Tetragonal Ra2Sr2SiGe from first principles

Ra2Sr2SiGe was built from BaSrSi (F-43m) by replacing 50% of the Si by Ge in an ordered pattern, then replacing Ba by Ra.

How was it computed?
We optimised the atoms and lattice with plane-wave r2SCAN in VASP, keeping the symmetry. We then ran r2SCAN+SOC (VASP) on the result. For comparison we relaxed it with the hybrid HSE06 (VASP) and PBEsol (VASP).

Computing times, on virtual CPUs of a shared Intel Xeon server
Method | k-points | One run
r2SCAN (VASP) | 5×5×4 | 4.9 min on 1 CPU
PBEsol (VASP) | 5×5×4 | 2.6 min on 1 CPU
r2SCAN+SOC (VASP) | 5×5×4 | 8.2 min on 6 CPUs
HSE12s (VASP) | 3×3×2 | 2.8 min on 8 CPUs
HSE06 (VASP) | 3×3×2 | 2.6 min on 8 CPUs
One run is the wall time to compute the 6-atom cell from scratch, at fixed geometry with those k-points, plus any analysis of its bands, orbitals and charges, which differs between methods. Semilocal runs correct the energies, forces and stresses of HSE12s (VASP) and HSE06 (VASP) for a coarse k-mesh, and a single run's time leaves them out.

The HSE06 k-mesh is coarse, which can put its gap about 0.05 eV off.

Where are the atoms?
data_Ra2Sr2SiGe
_symmetry_space_group_name_H-M 'P-4m2'
_symmetry_Int_Tables_number 115
_cell_length_a 5.649
_cell_length_b 5.649
_cell_length_c 7.987
_cell_angle_alpha 90
_cell_angle_beta 90
_cell_angle_gamma 90
loop_
_atom_site_label
_atom_site_fract_x
_atom_site_fract_y
_atom_site_fract_z
Ge1 0.5 0.5 0.5
Si1 0 0 0
Sr1 0.5 0 0.2478
Ra1 0 0.5 0.2508

What is known of its stability?
At 0 K, PBEsol finds no imaginary vibration at the zone centre.

What does the calculation predict?
Property | Method and value
Band gap (eV) | r2SCAN gives 0.28, HSE06 gives 0.35, PBEsol gives 0.00, r2SCAN+SOC gives 0.19
Formation energy (eV/atom) | r2SCAN gives −0.406, HSE06 gives −0.335, PBEsol gives −0.298
Volume per atom (Å³) | r2SCAN gives 42.48, HSE06 gives 42.52, PBEsol gives 40.45
Bulk modulus (GPa) | r2SCAN gives 24, PBEsol gives 23
Harmonic-mean electron mass (m_e) | HSE06 gives 0.157
Shear modulus (GPa) | r2SCAN gives 11, PBEsol gives 11
Debye temperature from elasticity (K) | r2SCAN gives 147, PBEsol gives 142
Highest TO phonon at Γ (cm⁻¹) | PBEsol gives 186

The r2SCAN gap is so narrow that the bands may be crossed or inverted. AK13 in the program VASP disagrees on the band gap, giving 1.50 eV.